Relaxed structures: Ga8N7P

One point defect at a time was put into Ga8N7P: N vacancy (site 3 of 5); N vacancy (site 5 of 5); Ga vacancy (site 4 of 6). The perfect cell has 32 atoms. Its lattice was held, and the atoms relaxed.

Ga8N7P (Cm), relaxed in r2SCAN+D3(BJ)-ATM:
{"group": "Cm", "cell": {"a": 10.647, "b": 6.511, "c": 7.756, "beta": 133.17}, "sites": [["Ga", "2a", 0.0862, 0.5, 0.6699], ["Ga", "2a", 0.1048, 0, 0.6627], ["Ga", "2a", 0.1381, 0.5, 0.3039], ["Ga", "2a", 0.1699, 0, 0.3304], ["Ga", "4b", 0.3302, 0.2543, 0.1671], ["Ga", "4b", 0.4211, 0.2324, 0.85], ["N", "2a", 0.3966, 0, 0.6689], ["N", "2a", 0.4656, 0, 0.3282], ["N", "2a", 0.4832, 0.5, 0.3261], ["N", "4b", 0.1452, 0.2536, 0.1678], ["N", "4b", 0.2335, 0.2504, 0.8406], ["P", "2a", 0.3956, 0.5, 0.6591]]}

A neutral N vacancy (site 3 of 5) in Ga8N7P (Cm), 32-atom cell, relaxed in r2SCAN:
31
Lattice="0 -6.5235 0 0.0056 3.2618 5.672 -10.6641 0 -0.0105" pbc="T T T"
Ga -10.629 -4.8 0.761
Ga -10.629 -1.724 0.761
Ga -5.305 -4.98 0.911
N -8.684 -4.898 0.936
N -3.358 -4.891 0.889
N -8.684 -1.625 0.936
N -3.358 -1.632 0.889
Ga -5.305 -1.543 0.911
N -0.734 -3.262 1.719
Ga -2.704 -3.262 1.828
Ga -8.003 0 1.894
N -5.985 0 1.906
Ga -2.909 0 1.895
P -0.697 0 1.895
P -6.178 -3.262 2.008
Ga -8.45 -3.262 2.094
Ga 0.002 -3.262 3.6
N -3.218 -3.262 3.779
N -8.516 0 3.845
Ga -5.34 0 3.81
N -3.377 0 3.807
Ga -10.488 0 3.899
Ga -5.177 -3.262 3.969
N -0.614 -1.644 4.629
N -0.614 1.644 4.629
Ga -2.614 -1.617 4.698
Ga -2.614 1.617 4.698
Ga -7.881 -1.626 4.827
N -5.925 -1.633 4.759
Ga -7.881 1.626 4.827
N -5.925 1.633 4.759

A neutral N vacancy (site 3 of 5) in Ga8N7P (Cm), 32-atom cell, relaxed in PBEsol:
31
Lattice="0 -6.5214 0 0.0081 3.2607 5.6678 -10.6697 0 -0.0152" pbc="T T T"
Ga -10.632 -4.798 0.758
Ga -10.632 -1.723 0.758
Ga -5.308 -4.977 0.907
N -8.685 -4.897 0.93
N -3.36 -4.888 0.886
N -8.685 -1.625 0.93
N -3.36 -1.633 0.886
Ga -5.308 -1.544 0.907
N -0.729 -3.261 1.723
Ga -2.703 -3.261 1.827
Ga -8.007 0 1.886
N -5.988 0 1.902
Ga -2.915 0 1.892
P -0.7 0 1.898
P -6.189 -3.261 2.005
Ga -8.459 -3.261 2.098
Ga 0.005 -3.261 3.605
N -3.215 -3.261 3.775
N -8.519 0 3.833
Ga -5.342 0 3.803
N -3.378 0 3.804
Ga -10.488 0 3.895
Ga -5.172 -3.261 3.962
N -0.613 -1.644 4.627
N -0.613 1.644 4.627
N -5.928 -1.633 4.75
Ga -2.611 -1.615 4.694
N -5.928 1.633 4.75
Ga -2.611 1.615 4.694
Ga -7.884 -1.623 4.813
Ga -7.884 1.623 4.813

A neutral N vacancy (site 3 of 5) in Ga8N7P (Cm), 32-atom cell, relaxed in r2SCAN+D3(BJ)-ATM:
31
Lattice="0 -6.5106 0 0.0085 3.2553 5.6567 -10.6473 0 -0.0159" pbc="T T T"
Ga -10.611 -4.791 0.753
Ga -10.611 -1.72 0.753
Ga -5.297 -4.969 0.907
N -8.669 -4.889 0.93
N -3.353 -4.881 0.884
N -8.669 -1.622 0.93
N -3.353 -1.63 0.884
Ga -5.297 -1.541 0.907
N -0.733 -3.255 1.712
Ga -2.698 -3.255 1.822
Ga -7.989 0 1.885
N -5.975 0 1.899
Ga -2.906 0 1.888
P -0.697 0 1.89
P -6.171 -3.255 2.002
Ga -8.439 -3.255 2.09
Ga 0.005 -3.255 3.588
N -3.209 -3.255 3.767
N -8.499 0 3.831
Ga -5.33 0 3.797
N -3.37 0 3.796
Ga -10.467 0 3.883
Ga -5.164 -3.255 3.956
N -0.61 -1.642 4.615
N -0.61 1.642 4.615
N -5.913 -1.63 4.743
Ga -2.606 -1.613 4.683
N -5.913 1.63 4.743
Ga -2.606 1.613 4.683
Ga -7.866 -1.627 4.808
Ga -7.866 1.627 4.808

A neutral N vacancy (site 5 of 5) in Ga8N7P (Cm), 32-atom cell, relaxed in r2SCAN:
31
Lattice="0 -6.5235 0 0.0056 3.2618 5.672 -10.6641 0 -0.0105" pbc="T T T"
Ga -10.607 -4.778 0.811
Ga -10.607 -1.745 0.811
Ga -5.308 -4.989 0.874
N -8.651 -4.885 0.903
N -3.348 -4.891 0.883
N -8.651 -1.638 0.903
N -3.348 -1.633 0.883
Ga -5.308 -1.534 0.874
Ga -2.643 -3.262 1.799
N -0.637 -3.262 1.838
Ga -8.2 -3.262 1.925
Ga -8.013 0 1.869
N -6.003 0 1.881
Ga -2.91 0 1.885
P -0.696 0 1.903
P -5.954 -3.262 2.058
N -8.752 -3.262 3.819
Ga -0.055 -3.262 3.77
N -8.566 0 3.804
Ga -5.402 0 3.798
N -3.433 0 3.784
Ga -10.545 0 3.925
Ga -5.026 -3.262 4.078
Ga -7.96 -1.659 4.718
N -5.99 -1.64 4.746
Ga -2.69 -1.61 4.689
N -0.691 -1.621 4.696
N -5.99 1.64 4.746
Ga -2.69 1.61 4.689
N -0.691 1.621 4.696
Ga -7.96 1.659 4.718

A neutral N vacancy (site 5 of 5) in Ga8N7P (Cm), 32-atom cell, relaxed in PBEsol:
31
Lattice="0 -6.5214 0 0.0081 3.2607 5.6678 -10.6697 0 -0.0152" pbc="T T T"
Ga -10.613 -4.775 0.806
Ga -10.613 -1.746 0.806
Ga -5.313 -4.987 0.869
N -8.655 -4.884 0.897
N -3.352 -4.889 0.882
N -8.655 -1.637 0.897
N -3.352 -1.633 0.882
Ga -5.313 -1.534 0.869
Ga -2.653 -3.261 1.802
N -0.644 -3.261 1.841
Ga -8.204 -3.261 1.918
Ga -8.019 0 1.864
N -6.009 0 1.876
Ga -2.913 0 1.881
P -0.697 0 1.905
P -5.956 -3.261 2.062
N -8.756 -3.261 3.812
Ga -0.055 -3.261 3.768
N -8.566 0 3.797
Ga -5.403 0 3.79
N -3.434 0 3.779
Ga -10.544 0 3.921
Ga -5.005 -3.261 4.075
Ga -7.959 -1.66 4.708
N -5.989 -1.641 4.734
Ga -2.687 -1.609 4.685
N -0.691 -1.621 4.692
N -5.989 1.641 4.734
Ga -2.687 1.609 4.685
N -0.691 1.621 4.692
Ga -7.959 1.66 4.708

A neutral N vacancy (site 5 of 5) in Ga8N7P (Cm), 32-atom cell, relaxed in r2SCAN+D3(BJ)-ATM:
31
Lattice="0 -6.5106 0 0.0085 3.2553 5.6567 -10.6473 0 -0.0159" pbc="T T T"
Ga -10.59 -4.769 0.803
Ga -10.59 -1.742 0.803
Ga -5.299 -4.979 0.869
N -8.637 -4.876 0.896
N -3.343 -4.88 0.88
N -8.637 -1.635 0.896
N -3.343 -1.63 0.88
Ga -5.299 -1.532 0.869
Ga -2.641 -3.255 1.799
N -0.637 -3.255 1.834
Ga -8.186 -3.255 1.915
Ga -8 0 1.86
N -5.994 0 1.873
Ga -2.905 0 1.878
P -0.695 0 1.899
P -5.945 -3.255 2.052
N -8.738 -3.255 3.805
Ga -0.054 -3.255 3.76
N -8.55 0 3.79
Ga -5.393 0 3.785
N -3.427 0 3.772
Ga -10.524 0 3.909
Ga -5.006 -3.255 4.063
Ga -7.944 -1.657 4.7
N -5.977 -1.637 4.728
Ga -2.683 -1.607 4.674
N -0.689 -1.618 4.682
N -5.977 1.637 4.728
Ga -2.683 1.607 4.674
N -0.689 1.618 4.682
Ga -7.944 1.657 4.7

A neutral Ga vacancy (site 4 of 6) in Ga8N7P (Cm), 32-atom cell, relaxed in r2SCAN:
31
Lattice="0 -6.5235 0 0.0056 3.2618 5.672 -10.6641 0 -0.0105" pbc="T T T"
N -8.629 -4.897 0.745
N -8.629 -1.626 0.745
Ga -10.596 -4.762 0.774
Ga -10.596 -1.761 0.774
N -3.482 -4.839 0.95
N -3.482 -1.684 0.95
Ga -5.509 -4.817 0.967
Ga -5.509 -1.707 0.967
Ga -7.792 -3.262 1.591
N -0.708 -3.262 1.811
Ga -8.041 0 1.772
P -0.754 0 1.832
Ga -2.736 -3.262 1.877
N -6.046 0 1.886
Ga -3.013 0 1.88
N -8.619 -3.262 3.539
P -5.257 -3.262 3.718
Ga 0.001 -3.262 3.669
N -8.571 0 3.708
Ga -5.38 0 3.735
N -3.432 0 3.82
N -3.448 -3.262 3.884
Ga -10.582 0 3.864
N -5.908 -1.83 4.614
Ga -7.957 -1.702 4.551
Ga -7.957 1.702 4.551
N -5.908 1.83 4.614
N -0.691 -1.634 4.655
N -0.691 1.634 4.655
Ga -2.716 -1.597 4.771
Ga -2.716 1.597 4.771

A neutral Ga vacancy (site 4 of 6) in Ga8N7P (Cm), 32-atom cell, relaxed in PBEsol:
31
Lattice="0 -6.5214 0 0.0081 3.2607 5.6678 -10.6697 0 -0.0152" pbc="T T T"
N -8.63 -4.895 0.746
N -8.63 -1.627 0.746
Ga -10.6 -4.761 0.768
Ga -10.6 -1.761 0.768
N -3.482 -4.837 0.946
N -3.482 -1.685 0.946
Ga -5.508 -4.81 0.963
Ga -5.508 -1.711 0.963
Ga -7.806 -3.261 1.602
N -0.707 -3.261 1.811
Ga -8.045 0 1.77
P -0.759 0 1.831
Ga -2.733 -3.261 1.875
N -6.049 0 1.881
Ga -3.021 0 1.877
N -8.623 -3.261 3.537
P -5.264 -3.261 3.694
Ga 0.004 -3.261 3.669
N -8.575 0 3.704
Ga -5.384 0 3.736
N -3.432 0 3.817
N -3.452 -3.261 3.869
Ga -10.583 0 3.858
Ga -7.955 -1.699 4.546
Ga -7.955 1.699 4.546
N -5.909 -1.83 4.604
N -5.909 1.83 4.604
N -0.691 -1.635 4.65
N -0.691 1.635 4.65
Ga -2.714 -1.598 4.763
Ga -2.714 1.598 4.763

A neutral Ga vacancy (site 4 of 6) in Ga8N7P (Cm), 32-atom cell, relaxed in r2SCAN+D3(BJ)-ATM:
31
Lattice="0 -6.5106 0 0.0085 3.2553 5.6567 -10.6473 0 -0.0159" pbc="T T T"
N -8.615 -4.888 0.739
N -8.615 -1.623 0.739
Ga -10.578 -4.753 0.766
Ga -10.578 -1.757 0.766
N -3.478 -4.828 0.946
N -3.478 -1.682 0.946
Ga -5.502 -4.804 0.967
Ga -5.502 -1.706 0.967
Ga -7.775 -3.255 1.582
N -0.707 -3.255 1.806
Ga -8.027 0 1.762
P -0.756 0 1.826
Ga -2.73 -3.255 1.872
N -6.036 0 1.88
Ga -3.012 0 1.873
N -8.602 -3.255 3.521
P -5.246 -3.255 3.699
Ga 0.004 -3.255 3.658
N -8.557 0 3.694
Ga -5.371 0 3.727
Ga -10.562 0 3.847
N -3.425 0 3.81
N -3.44 -3.255 3.869
Ga -7.94 -1.699 4.533
Ga -7.94 1.699 4.533
N -5.896 -1.827 4.598
N -0.688 -1.632 4.641
N -0.688 1.632 4.641
N -5.896 1.827 4.598
Ga -2.709 -1.594 4.756
Ga -2.709 1.594 4.756
